Relaxed structures: BiSb3SeTe5

Biaxial strain was applied to BiSb3SeTe5 in the (100) plane. Positive strain is tensile. Indices refer to the conventional cell of the ordered crystal (Cm). The atoms and the rest of the lattice relaxed, so that the only stress is the imposed one.

BiSb3SeTe5 (Cm), relaxed in PBE+D3(BJ) (VASP):
{"group": "Cm", "cell": {"a": 19.98, "b": 4.256, "c": 7.371, "beta": 97.13}, "sites": [["Bi", "2a", 0.4082, 0.5, 0.3124], ["Sb", "2a", 0.0948, 0, 0.6898], ["Sb", "2a", 0.0955, 0.5, 0.205], ["Sb", "2a", 0.4021, 0, 0.7965], ["Se", "2a", 0.0026, 0.5, 0.5026], ["Te", "2a", 0.0007, 0, 0.9954], ["Te", "2a", 0.1788, 0.5, 0.8929], ["Te", "2a", 0.185, 0, 0.3929], ["Te", "2a", 0.3133, 0.5, 0.6107], ["Te", "2a", 0.319, 0, 0.1017]]}

BiSb3SeTe5 (Cm), relaxed in PBE+D3 (CP2K):
{"group": "Cm", "cell": {"a": 20.269, "b": 4.322, "c": 7.483, "beta": 97.17}, "sites": [["Bi", "2a", 0.0906, 0, 0.6875], ["Sb", "2a", 0.0979, 0.5, 0.2018], ["Sb", "2a", 0.4053, 0, 0.7957], ["Sb", "2a", 0.4054, 0.5, 0.3094], ["Se", "2a", 0.4978, 0, 0.4999], ["Te", "2a", 0.1789, 0.5, 0.896], ["Te", "2a", 0.1844, 0, 0.3901], ["Te", "2a", 0.3174, 0.5, 0.6072], ["Te", "2a", 0.3227, 0, 0.1083], ["Te", "2a", 0.4995, 0.5, 0.0041]]}

BiSb3SeTe5 (Cm), -1.5% biaxial strain in the (100) plane, relaxed in PBE+D3(BJ) (VASP):
{"group": "Cm", "cell": {"a": 20.295, "b": 4.192, "c": 7.26, "beta": 96.9}, "sites": [["Bi", "2a", 0.0914, 0, 0.6869], ["Sb", "2a", 0.098, 0.5, 0.2038], ["Sb", "2a", 0.4048, 0, 0.795], ["Sb", "2a", 0.4052, 0.5, 0.3108], ["Se", "2a", 0.4972, 0, 0.4968], ["Te", "2a", 0.1806, 0.5, 0.8973], ["Te", "2a", 0.1869, 0, 0.3896], ["Te", "2a", 0.3151, 0.5, 0.6077], ["Te", "2a", 0.3214, 0, 0.107], ["Te", "2a", 0.4994, 0.5, 0.0051]]}

BiSb3SeTe5 (Cm), -1.5% biaxial strain in the (100) plane, relaxed in PBE+D3 (CP2K):
{"group": "Cm", "cell": {"a": 20.648, "b": 4.256, "c": 7.371, "beta": 96.92}, "sites": [["Bi", "2a", 0.0898, 0, 0.6866], ["Sb", "2a", 0.0976, 0.5, 0.2021], ["Sb", "2a", 0.4058, 0.5, 0.3103], ["Sb", "2a", 0.406, 0, 0.7961], ["Se", "2a", 0.4975, 0, 0.4988], ["Te", "2a", 0.1778, 0.5, 0.8946], ["Te", "2a", 0.1839, 0, 0.3901], ["Te", "2a", 0.3183, 0.5, 0.6083], ["Te", "2a", 0.3237, 0, 0.1084], ["Te", "2a", 0.4997, 0.5, 0.0048]]}

BiSb3SeTe5 (Cm), -3% biaxial strain in the (100) plane, relaxed in PBE+D3(BJ) (VASP):
{"group": "Cm", "cell": {"a": 20.615, "b": 4.129, "c": 7.15, "beta": 96.7}, "sites": [["Bi", "2a", 0.0908, 0, 0.6856], ["Sb", "2a", 0.0986, 0.5, 0.2045], ["Sb", "2a", 0.4049, 0.5, 0.3111], ["Sb", "2a", 0.4053, 0, 0.7952], ["Se", "2a", 0.4966, 0, 0.4961], ["Te", "2a", 0.18, 0.5, 0.8957], ["Te", "2a", 0.1874, 0, 0.3903], ["Te", "2a", 0.3154, 0.5, 0.609], ["Te", "2a", 0.3214, 0, 0.1064], ["Te", "2a", 0.4997, 0.5, 0.0062]]}

BiSb3SeTe5 (Cm), -3% biaxial strain in the (100) plane, relaxed in PBE+D3 (CP2K):
{"group": "Cm", "cell": {"a": 21.044, "b": 4.191, "c": 7.259, "beta": 96.67}, "sites": [["Bi", "2a", 0.0887, 0, 0.6852], ["Sb", "2a", 0.0977, 0.5, 0.2024], ["Sb", "2a", 0.406, 0.5, 0.311], ["Sb", "2a", 0.407, 0, 0.7966], ["Se", "2a", 0.4971, 0, 0.4979], ["Te", "2a", 0.1764, 0.5, 0.8927], ["Te", "2a", 0.1834, 0, 0.3904], ["Te", "2a", 0.3194, 0.5, 0.6097], ["Te", "2a", 0.3245, 0, 0.1082], ["Te", "2a", 0.4999, 0.5, 0.0058]]}

BiSb3SeTe5 (Cm), -4.5% biaxial strain in the (100) plane, relaxed in PBE+D3(BJ) (VASP):
{"group": "Cm", "cell": {"a": 20.924, "b": 4.065, "c": 7.039, "beta": 96.55}, "sites": [["Bi", "2a", 0.41, 0.5, 0.3161], ["Sb", "2a", 0.0942, 0.5, 0.2046], ["Sb", "2a", 0.0958, 0, 0.6889], ["Sb", "2a", 0.4003, 0, 0.7945], ["Se", "2a", 0.0041, 0.5, 0.5046], ["Te", "2a", 0.1791, 0.5, 0.8948], ["Te", "2a", 0.1848, 0, 0.3904], ["Te", "2a", 0.3115, 0.5, 0.6075], ["Te", "2a", 0.3203, 0, 0.1062], ["Te", "2a", 0.4999, 0.5, 0.9924]]}

BiSb3SeTe5 (Cm), -4.5% biaxial strain in the (100) plane, relaxed in PBE+D3 (CP2K):
{"group": "Cm", "cell": {"a": 21.415, "b": 4.127, "c": 7.147, "beta": 96.43}, "sites": [["Bi", "2a", 0.0873, 0, 0.6832], ["Sb", "2a", 0.0984, 0.5, 0.203], ["Sb", "2a", 0.4056, 0.5, 0.3115], ["Sb", "2a", 0.4081, 0, 0.7972], ["Se", "2a", 0.4963, 0, 0.4969], ["Te", "2a", 0.0004, 0, 0.0076], ["Te", "2a", 0.1751, 0.5, 0.8898], ["Te", "2a", 0.1835, 0, 0.3914], ["Te", "2a", 0.3203, 0.5, 0.6119], ["Te", "2a", 0.3249, 0, 0.1075]]}

BiSb3SeTe5 (Cm), -4.5% biaxial strain in the (100) plane, other dimensions held, relaxed in PBE+D3(BJ) (VASP):
{"group": "Cm", "cell": {"a": 19.967, "b": 4.065, "c": 7.039, "beta": 96.81}, "sites": [["Bi", "2a", 0.4071, 0.5, 0.3136], ["Sb", "2a", 0.0962, 0.5, 0.2063], ["Sb", "2a", 0.0967, 0, 0.6894], ["Sb", "2a", 0.4005, 0, 0.7937], ["Se", "2a", 0.0032, 0.5, 0.5052], ["Te", "2a", 0.0005, 0, 0.9936], ["Te", "2a", 0.1831, 0.5, 0.8961], ["Te", "2a", 0.1893, 0, 0.3922], ["Te", "2a", 0.3083, 0.5, 0.6082], ["Te", "2a", 0.315, 0, 0.1017]]}

BiSb3SeTe5 (Cm), -4.5% biaxial strain in the (100) plane, other dimensions held, relaxed in PBE+D3 (CP2K):
{"group": "Cm", "cell": {"a": 20.253, "b": 4.127, "c": 7.147, "beta": 96.85}, "sites": [["Bi", "2a", 0.0921, 0, 0.6863], ["Sb", "2a", 0.0996, 0.5, 0.205], ["Sb", "2a", 0.4036, 0.5, 0.31], ["Sb", "2a", 0.404, 0, 0.7948], ["Se", "2a", 0.4972, 0, 0.4967], ["Te", "2a", 0.1831, 0.5, 0.896], ["Te", "2a", 0.1897, 0, 0.3923], ["Te", "2a", 0.3126, 0.5, 0.6077], ["Te", "2a", 0.3183, 0, 0.1055], ["Te", "2a", 0.4998, 0.5, 0.0056]]}
